Relaxed structures: TiTa2Nb2N5

Films of TiTa2Nb2N5 with (100) faces were cut to different thicknesses. Each has the bulk's composition, and bare surfaces. Indices refer to the conventional cell of the ordered crystal (C2/m). On the tetragonal axes of the simpler crystal in which Nb and Ta aren't told apart, (100) is of the type {100}. The in-plane lattice was held at the bulk's, and all atoms relaxed.

The (100) surface of TiTa2Nb2N5 (C2/m), 3.5 Å film, relaxed in PBEsol:
10
Lattice="4.3165 0 0 0 6.8735 0 0 0 15.919" pbc="T T F"
N 2.158 0.47 6.523
Ta 0 0.471 6.773
N 0 5.312 7.199
Nb 2.158 5.393 7.594
Ti 0 3.431 7.96
N 2.158 3.431 7.96
Nb 2.158 1.469 8.325
N 0 1.549 8.72
Ta 0 6.391 9.146
N 2.158 6.392 9.396

The (100) surface of TiTa2Nb2N5 (C2/m), 6.9 Å film, relaxed in PBEsol:
20
Lattice="4.3165 0 0 0 6.8735 0 0 0 19.3932" pbc="T T F"
N 2.158 0.626 6.58
Ta 0 0.483 6.771
N 0 5.336 7.029
Nb 2.158 5.494 7.43
N 2.158 3.42 8.063
Ti 0 3.632 8.089
N 0 1.535 8.471
Nb 2.158 1.377 8.703
Ta 0 6.27 9.249
N 2.158 6.077 9.421
N 0 4.216 9.973
Ta 2.158 4.023 10.144
Nb 0 2.042 10.69
N 2.158 1.884 10.922
Ti 2.158 6.661 11.304
N 0 6.873 11.33
Nb 0 4.799 11.964
N 2.158 4.957 12.364
Ta 2.158 2.936 12.622
N 0 2.793 12.813

The (100) surface of TiTa2Nb2N5 (C2/m), 10.4 Å film, relaxed in PBEsol:
30
Lattice="4.3165 0 0 0 6.8735 0 0 0 22.8673" pbc="T T F"
N 2.158 0.557 6.588
Ta 0 0.459 6.823
N 0 5.339 7.109
Nb 2.158 5.451 7.499
N 2.158 3.398 7.915
Ti 0 3.616 8.132
N 0 1.541 8.513
Nb 2.158 1.449 8.627
Ta 0 6.274 9.325
N 2.158 6.147 9.467
Ta 2.158 4.013 10.042
N 0 4.238 10.056
Nb 0 2.103 10.649
N 2.158 1.985 10.798
N 0 6.862 11.434
Ti 2.158 6.862 11.434
N 2.158 4.865 12.069
Nb 0 4.747 12.219
N 0 2.612 12.811
Ta 2.158 2.837 12.826
N 2.158 0.704 13.401
Ta 0 0.576 13.542
Nb 2.158 5.402 14.241
N 0 5.309 14.354
Ti 0 3.234 14.735
N 2.158 3.452 14.953
Nb 2.158 1.399 15.368
N 0 1.511 15.758
Ta 0 6.391 16.044
N 2.158 6.293 16.28

The (100) surface of TiTa2Nb2N5 (C2/m), 13.9 Å film, relaxed in PBEsol:
40
Lattice="4.3165 0 0 0 6.8735 0 0 0 26.3414" pbc="T T F"
N 2.158 0.548 6.614
Ta 0 0.455 6.835
N 0 5.33 7.108
Nb 2.158 5.423 7.48
N 2.158 3.387 7.877
Ti 0 3.585 8.098
N 0 1.488 8.535
Nb 2.158 1.49 8.665
Ta 0 6.22 9.314
N 2.158 6.166 9.454
Ta 2.158 4.012 10.02
N 0 4.186 10.037
Nb 0 2.049 10.651
N 2.158 1.985 10.847
N 0 6.839 11.386
Ti 2.158 6.846 11.579
N 2.158 4.837 12.032
Nb 0 4.753 12.21
N 0 2.622 12.807
Ta 2.158 2.857 12.873
Ta 0 0.551 13.469
N 2.158 0.786 13.534
Nb 2.158 5.528 14.131
N 0 5.444 14.309
Ti 0 3.435 14.762
N 2.158 3.442 14.956
N 0 1.422 15.495
Nb 2.158 1.359 15.691
N 2.158 6.095 16.304
Ta 0 6.269 16.322
N 0 4.115 16.888
Ta 2.158 4.061 17.028
Nb 0 1.917 17.676
N 2.158 1.919 17.807
Ti 2.158 6.696 18.244
N 0 0.021 18.465
Nb 0 4.858 18.861
N 2.158 4.951 19.234
Ta 2.158 2.953 19.507
N 0 2.86 19.727
